Relaxed structures: HfZr3Mo2N6

Biaxial strain was applied to HfZr3Mo2N6 in the (11-20) plane. Positive strain is tensile. The atoms and the rest of the lattice relaxed, so that the only stress is the imposed one.

HfZr3Mo2N6 (P-3m1), -1% biaxial strain in the (11-20) plane, relaxed in PBEsol (VASP):
{"group": "C2/m", "cell": {"a": 5.16, "b": 3.033, "c": 17.068, "beta": 90.0}, "sites": [["Hf", "2a", 0, 0, 0], ["Mo", "4i", 0.0005, 0, 0.6662], ["N", "4i", 0.1634, 0.5, 0.0799], ["N", "4i", 0.1642, 0.5, 0.4123], ["N", "4i", 0.1649, 0.5, 0.7452], ["Zr", "2c", 0, 0, 0.5], ["Zr", "4i", 0.0014, 0, 0.8318]]}

HfZr3Mo2N6 (P-3m1), -0.5% biaxial strain in the (11-20) plane, relaxed in PBEsol (VASP):
{"group": "C2/m", "cell": {"a": 5.186, "b": 3.021, "c": 17.154, "beta": 90.0}, "sites": [["Hf", "2a", 0, 0, 0], ["Mo", "4i", 0.0002, 0, 0.6662], ["N", "4i", 0.1651, 0.5, 0.0799], ["N", "4i", 0.1655, 0.5, 0.4122], ["N", "4i", 0.1657, 0.5, 0.7451], ["Zr", "2c", 0, 0, 0.5], ["Zr", "4i", 0.0006, 0, 0.8318]]}

HfZr3Mo2N6 (P-3m1), +0.5% biaxial strain in the (11-20) plane, relaxed in PBEsol (VASP):
{"group": "C2/m", "cell": {"a": 5.239, "b": 2.998, "c": 17.327, "beta": 90.0}, "sites": [["Hf", "2a", 0, 0, 0], ["Mo", "4i", 0.0002, 0, 0.3338], ["N", "4i", 0.1676, 0.5, 0.7449], ["N", "4i", 0.1679, 0.5, 0.4121], ["N", "4i", 0.1681, 0.5, 0.0799], ["Zr", "2c", 0, 0, 0.5], ["Zr", "4i", 0.0005, 0, 0.1682]]}

HfZr3Mo2N6 (P-3m1), +1% biaxial strain in the (11-20) plane, relaxed in PBEsol (VASP):
{"group": "C2/m", "cell": {"a": 5.265, "b": 2.988, "c": 17.413, "beta": 90.0}, "sites": [["Hf", "2a", 0, 0, 0], ["Mo", "4i", 0.0005, 0, 0.3338], ["N", "4i", 0.1684, 0.5, 0.7447], ["N", "4i", 0.169, 0.5, 0.4121], ["N", "4i", 0.1695, 0.5, 0.0798], ["Zr", "2c", 0, 0, 0.5], ["Zr", "4i", 0.0011, 0, 0.1682]]}

HfZr3Mo2N6 (P-3m1), +1% biaxial strain in the (11-20) plane, other dimensions held, relaxed in PBEsol (VASP):
{"group": "C2/m", "cell": {"a": 5.265, "b": 3.009, "c": 17.413, "beta": 90.0}, "sites": [["Hf", "2a", 0, 0, 0], ["Mo", "4i", 0.0002, 0, 0.3338], ["N", "4i", 0.1678, 0.5, 0.7449], ["N", "4i", 0.168, 0.5, 0.4121], ["N", "4i", 0.1683, 0.5, 0.0797], ["Zr", "2c", 0, 0, 0.5], ["Zr", "4i", 0.0006, 0, 0.1683]]}
